Relaxed structures: In5AlP5As

In In5AlP5As, one In atom in 20 (site 1 of 5) was replaced by Zn, Ga or Hg. All runs used one cell of 48 atoms, in which the atoms and the lattice relaxed.

In5AlP5As (Pm), relaxed in r2SCAN:
{"group": "Pm", "cell": {"a": 7.184, "b": 4.145, "c": 10.159, "beta": 90.0}, "sites": [["Al", "1b", 0.5006, 0.5, 0.0001], ["As", "1a", 0.001, 0, 0.7495], ["In", "1a", 0.0003, 0, 0.0064], ["In", "1a", 0.3372, 0, 0.3241], ["In", "1a", 0.6573, 0, 0.6723], ["In", "1b", 0.1767, 0.5, 0.6611], ["In", "1b", 0.829, 0.5, 0.3354], ["P", "1a", 0.3503, 0, 0.0721], ["P", "1a", 0.6629, 0, 0.4217], ["P", "1b", 0.1693, 0.5, 0.4093], ["P", "1b", 0.4992, 0.5, 0.7652], ["P", "1b", 0.8162, 0.5, 0.0827]]}

In5AlP5As (Pm), relaxed in PBEsol:
{"group": "Pm", "cell": {"a": 7.151, "b": 4.129, "c": 10.116, "beta": 90.04}, "sites": [["Al", "1b", 0.5005, 0.5, 0.9997], ["As", "1a", 0.0008, 0, 0.2504], ["In", "1a", 0.0004, 0, 0.9932], ["In", "1a", 0.3373, 0, 0.6759], ["In", "1a", 0.6568, 0, 0.3279], ["In", "1b", 0.1768, 0.5, 0.3392], ["In", "1b", 0.8292, 0.5, 0.6645], ["P", "1a", 0.3499, 0, 0.9279], ["P", "1a", 0.663, 0, 0.5784], ["P", "1b", 0.1695, 0.5, 0.5908], ["P", "1b", 0.4991, 0.5, 0.2351], ["P", "1b", 0.8168, 0.5, 0.917]]}

Zn substituting for In (site 1 of 5) in In5AlP5As (Pm), 1 in 20, relaxed in r2SCAN:
48
Lattice="-7.1559 8.2482 0.0118 -7.1559 -8.2482 0.0118 7.1392 0 10.1303" pbc="T T T"
Al -3.53 -2.06 0.022
Al -10.768 -2.029 0.036
Al -10.768 2.029 0.036
Al -3.53 2.06 0.022
In -7.172 -4.17 0.098
In -7.154 0 0.092
Zn 0.005 0 0.129
In -7.172 4.17 0.098
P -4.649 -4.119 0.737
P -11.924 0 0.71
P -4.644 0 0.735
P -4.649 4.119 0.737
P -8.483 -2.07 0.843
P -1.254 -1.952 0.791
P -1.254 1.952 0.791
P -8.483 2.07 0.843
In -4.749 -4.122 3.292
In -1.226 -2.052 3.338
In -11.91 0 3.255
In -4.745 0 3.289
In -1.226 2.052 3.338
In -4.749 4.122 3.292
In -8.392 -2.059 3.402
In -8.392 2.059 3.402
P -5.952 -6.19 4.156
P -5.957 -2.056 4.173
P -5.957 2.056 4.173
P -5.952 6.19 4.156
P -2.409 -4.111 4.271
P -9.581 0 4.299
P -2.409 0 4.277
P -2.409 4.111 4.271
In 1.265 -2.065 6.688
In -5.934 -2.008 6.728
In -5.934 2.008 6.728
In 1.265 2.065 6.688
In -2.463 -4.117 6.812
In -2.472 0 6.815
In 4.749 0 6.825
In -2.463 4.117 6.812
As 0 -4.128 7.611
As -0.004 0 7.609
As 0 4.128 7.611
P -3.607 -2.061 7.771
P 3.571 -2.059 7.756
As -7.159 0 7.805
P -3.607 2.061 7.771
P 3.571 2.059 7.756

Zn substituting for In (site 1 of 5) in In5AlP5As (Pm), 1 in 20, relaxed in PBEsol:
48
Lattice="-7.1223 8.2147 0.0097 -7.1223 -8.2147 0.0097 7.1086 0 10.089" pbc="T T T"
Al -3.512 -2.052 0.023
Al -10.72 -2.02 0.036
Al -10.72 2.02 0.036
Al -3.512 2.052 0.023
In -7.139 -4.153 0.1
In -7.12 0 0.093
Zn 0.009 0 0.141
In -7.139 4.153 0.1
P -4.63 -4.102 0.732
P -11.88 0 0.701
P -4.623 0 0.729
P -4.63 4.102 0.732
P -8.44 -2.062 0.838
P -1.238 -1.936 0.787
P -1.238 1.936 0.787
P -8.44 2.062 0.838
In -11.851 0 3.236
In -4.726 -4.105 3.275
In -1.22 -2.045 3.323
In -4.72 0 3.271
In -1.22 2.045 3.323
In -4.726 4.105 3.275
In -8.351 -2.05 3.386
In -8.351 2.05 3.386
P -5.922 -6.166 4.134
P -5.922 6.166 4.134
P -5.927 -2.047 4.152
P -5.927 2.047 4.152
P -2.396 -4.094 4.251
P -9.534 0 4.278
P -2.395 0 4.257
P -2.396 4.094 4.251
In 1.263 -2.057 6.656
In -5.906 -1.994 6.694
In -5.906 1.994 6.694
In 1.263 2.057 6.656
In -2.452 -4.1 6.78
In -2.463 0 6.784
In 4.73 0 6.795
In -2.452 4.1 6.78
As 0.003 -4.113 7.58
As -0.003 0 7.577
As 0.003 4.113 7.58
P -3.591 -2.054 7.734
P 3.557 -2.05 7.72
P 3.557 2.05 7.72
P -3.591 2.054 7.734
As -7.125 0 7.787

Ga substituting for In (site 1 of 5) in In5AlP5As (Pm), 1 in 20, relaxed in r2SCAN:
48
Lattice="-7.1576 8.2656 -0.0023 -7.1576 -8.2656 -0.0023 7.1608 0 10.1378" pbc="T T T"
Al -10.774 -2.063 0.001
Al -10.774 2.063 0.001
In -7.154 -4.149 0.062
In -7.163 0 0.065
Ga -0.001 0 0.063
In -7.154 4.149 0.062
P -4.637 -4.106 0.735
P -11.945 0 0.694
P -4.648 0 0.729
P -4.637 4.106 0.735
P -8.498 -2.072 0.834
P -1.234 -1.957 0.79
P -1.234 1.957 0.79
P -8.498 2.072 0.834
In -4.745 -4.115 3.293
In -11.914 0 3.262
In -4.744 0 3.287
In -4.745 4.115 3.293
In -8.386 -2.067 3.395
In -1.203 -2.043 3.364
In -1.203 2.043 3.364
In -8.386 2.067 3.395
P -5.935 -6.194 4.148
P -5.935 6.194 4.148
P -5.956 -2.053 4.173
P -5.956 2.053 4.173
P -2.399 -4.11 4.253
P -9.575 0 4.273
P -2.409 0 4.273
P -2.399 4.11 4.253
In 1.272 -2.066 6.7
In -5.911 -2.042 6.733
In -5.911 2.042 6.733
In 1.272 2.066 6.7
In -2.449 -4.121 6.798
In -2.453 0 6.815
In 4.725 0 6.828
In -2.449 4.121 6.798
As 0.008 -4.128 7.597
As 0.01 0 7.598
As 0.008 4.128 7.597
P 3.585 -2.071 7.749
As -7.158 0 7.738
P 3.585 2.071 7.749
P -3.588 -2.065 7.759
P -3.588 2.065 7.759
Al 3.624 -2.042 10.13
Al 3.624 2.042 10.13

Ga substituting for In (site 1 of 5) in In5AlP5As (Pm), 1 in 20, relaxed in PBEsol:
48
Lattice="-7.1271 8.2344 -0.0048 -7.1271 -8.2344 -0.0048 7.1339 0 10.098" pbc="T T T"
Al -10.729 -2.054 0.001
Al -10.729 2.054 0.001
In -7.124 -4.133 0.063
In -7.132 0 0.066
Ga 0.001 0 0.069
In -7.124 4.133 0.063
P -4.621 -4.09 0.73
P -11.895 0 0.687
P -4.631 0 0.724
P -4.621 4.09 0.73
P -8.457 -2.065 0.83
P -1.226 -1.951 0.789
P -1.226 1.951 0.789
P -8.457 2.065 0.83
In -11.86 0 3.244
In -4.723 -4.1 3.277
In -4.722 0 3.269
In -4.723 4.1 3.277
In -8.348 -2.059 3.379
In -1.197 -2.036 3.351
In -1.197 2.036 3.351
In -8.348 2.059 3.379
P -5.908 -6.171 4.126
P -5.908 6.171 4.126
P -2.387 -4.095 4.233
P -5.928 -2.045 4.153
P -5.928 2.045 4.153
P -2.387 4.095 4.233
P -9.532 0 4.251
P -2.397 0 4.254
In 1.271 -2.058 6.669
In -5.882 -2.033 6.699
In -5.882 2.033 6.699
In 1.271 2.058 6.669
In -2.439 -4.105 6.767
In -2.443 0 6.784
In 4.705 0 6.799
In -2.439 4.105 6.767
As 0.01 -4.113 7.566
As 0.012 0 7.567
As 0.01 4.113 7.566
P -3.57 -2.058 7.722
P 3.572 -2.064 7.714
As -7.126 0 7.704
P -3.57 2.058 7.722
P 3.572 2.064 7.714
Al 3.612 -2.036 10.092
Al 3.612 2.036 10.092

Hg substituting for In (site 1 of 5) in In5AlP5As (Pm), 1 in 20, relaxed in r2SCAN:
48
Lattice="-7.1869 8.2824 0.026 -7.1869 -8.2824 0.026 7.15 0 10.1235" pbc="T T T"
Al -10.774 -2.058 0.043
Al -3.592 -2.085 0.03
Al -10.774 2.058 0.043
Al -3.592 2.085 0.03
In -7.2 -4.169 0.103
In -7.184 0 0.099
In -7.2 4.169 0.103
Hg 0.017 0 0.188
P -4.683 -4.157 0.741
P -4.672 0 0.744
P -4.683 4.157 0.741
P -1.341 -2.071 0.838
P -11.83 0 0.757
P -1.341 2.071 0.838
P -8.5 -2.074 0.862
P -8.5 2.074 0.862
In -4.775 -4.151 3.298
In -11.968 0 3.306
In -4.775 0 3.301
In -4.775 4.151 3.298
In -8.431 -2.068 3.426
In -1.256 -2.08 3.383
In -8.431 2.068 3.426
In -1.256 2.08 3.383
P -5.991 -6.217 4.165
P -5.981 -2.075 4.162
P -5.981 2.075 4.162
P -5.991 6.217 4.165
P -2.437 -4.149 4.293
P -9.619 0 4.326
P -2.43 0 4.282
P -2.437 4.149 4.293
In 1.246 -2.073 6.692
In -5.95 -2.047 6.72
In -5.95 2.047 6.72
In 1.246 2.073 6.692
In -2.487 -4.146 6.834
In -2.494 0 6.825
In 4.722 0 6.832
In -2.487 4.146 6.834
As -0.013 -4.148 7.609
As -0.018 0 7.607
As -0.013 4.148 7.609
As -7.187 0 7.689
P -3.625 -2.073 7.773
P 3.561 -2.068 7.759
P -3.625 2.073 7.773
P 3.561 2.068 7.759

Hg substituting for In (site 1 of 5) in In5AlP5As (Pm), 1 in 20, relaxed in PBEsol:
48
Lattice="-7.1487 8.2456 0.0199 -7.1487 -8.2456 0.0199 7.1205 0 10.0941" pbc="T T T"
Al -3.571 -2.076 0.03
Al -10.721 -2.045 0.037
Al -10.721 2.045 0.037
Al -3.571 2.076 0.03
In -7.162 -4.15 0.101
In -7.145 0 0.097
In -7.162 4.15 0.101
Hg 0.018 0 0.188
P -4.66 -4.138 0.735
P -11.784 0 0.747
P -4.647 0 0.737
P -4.66 4.138 0.735
P -1.322 -2.052 0.837
P -1.322 2.052 0.837
P -8.452 -2.065 0.854
P -8.452 2.065 0.854
In -4.746 -4.134 3.28
In -11.897 0 3.283
In -4.745 0 3.282
In -4.746 4.134 3.28
In -8.383 -2.057 3.406
In -1.246 -2.072 3.371
In -8.383 2.057 3.406
In -1.246 2.072 3.371
P -5.955 -6.19 4.145
P -5.945 -2.066 4.139
P -5.945 2.066 4.139
P -5.955 6.19 4.145
P -2.42 -4.131 4.277
P -9.565 0 4.301
P -2.412 0 4.265
P -2.42 4.131 4.277
In 1.248 -2.065 6.665
In -5.916 -2.03 6.682
In -5.916 2.03 6.682
In 1.248 2.065 6.665
In -2.472 -4.127 6.807
In -2.479 0 6.797
In 4.71 0 6.802
In -2.472 4.127 6.807
As -0.007 -4.133 7.586
As -0.013 0 7.583
As -0.007 4.133 7.586
P -3.605 -2.063 7.74
P 3.55 -2.056 7.732
As -7.145 0 7.68
P -3.605 2.063 7.74
P 3.55 2.056 7.732
